Crystal record: NbWNi2Ge2 (Pmn21)

This crystal was derived from NbNiGe (Pnma) by replacing 50% of the Nb by W in an ordered pattern.

How was it computed?
We optimised the atoms and lattice with plane-wave r2SCAN in our DFT code, keeping the symmetry. For comparison we relaxed it with the hybrid HSE06 (our DFT code), PBEsol (our DFT code) and the machine-learned potential SevenNet-0.

Computing times, on virtual CPUs of a shared AMD EPYC server
Method | k-points | One run
r2SCAN (our DFT code) | 5×9×5 | 2 min on 1 CPU
r2SCAN (VASP) | 5×9×5 | not given
PBEsol (our DFT code) | 5×9×5 | 89 s on 1 CPU
r2SCAN-L (VASP) | 5×9×5 | not given
r2SCAN (our DFT code, second run) | 5×9×5 | 84 s on 1 CPU
HSE06 (our DFT code) | 5×9×5 | 3 min on 8 CPUs
SevenNet-0 | n/a | under 1 s on 1 CPU
One run is the wall time to compute the 12-atom cell from scratch, at fixed geometry with those k-points, plus any analysis of its bands, orbitals and charges, which differs between methods.

The properties listed below are for a state with no moment on Ni. HSE06 tends to make a metal's bands too wide and its moments too large, so a GGA is often nearer to measurement. The density of states is a broadened average over interpolated bands, and can be 20% or more from the value at the Fermi level itself.

Where are the atoms?
The crystal is orthorhombic, Pmn21 (No. 31), with a = 3.648 Å, b = 6.266 Å, c = 7.216 Å. Its sites are Ni 2a (0, 0.915, 0.429), 2a (0, 0.410, 0.074); Ge 2a (0, 0.036, 0.123), 2a (0, 0.547, 0.379); Nb 2a (0, 0.764, 0.837); W 2a (0, 0.271, 0.659).

What does the calculation predict?
Property | r2SCAN | HSE06 | PBEsol | SevenNet-0
Formation energy (eV/atom) | −0.280 | −0.329 | −0.347 | −0.314
Volume per atom (Å³) | 13.75 | 13.66 | 13.58 | 14.15
Bulk modulus (GPa) | n/a | n/a | n/a | 197
Density of states within 0.4 eV of E_F (states/eV per atom) | 0.47 | 0.32 | 0.51 | n/a

It has no band gap in r2SCAN, and the states at the Fermi level are mainly Ni d and W d. It has none in HSE06 either.

What is known of its stability?
At 0 K, SevenNet-0 finds no imaginary vibration in a supercell of 48 atoms. Its r2SCAN energy of mixing from NbNiGe and WNiGe in the Pnma structure is −12 meV/atom.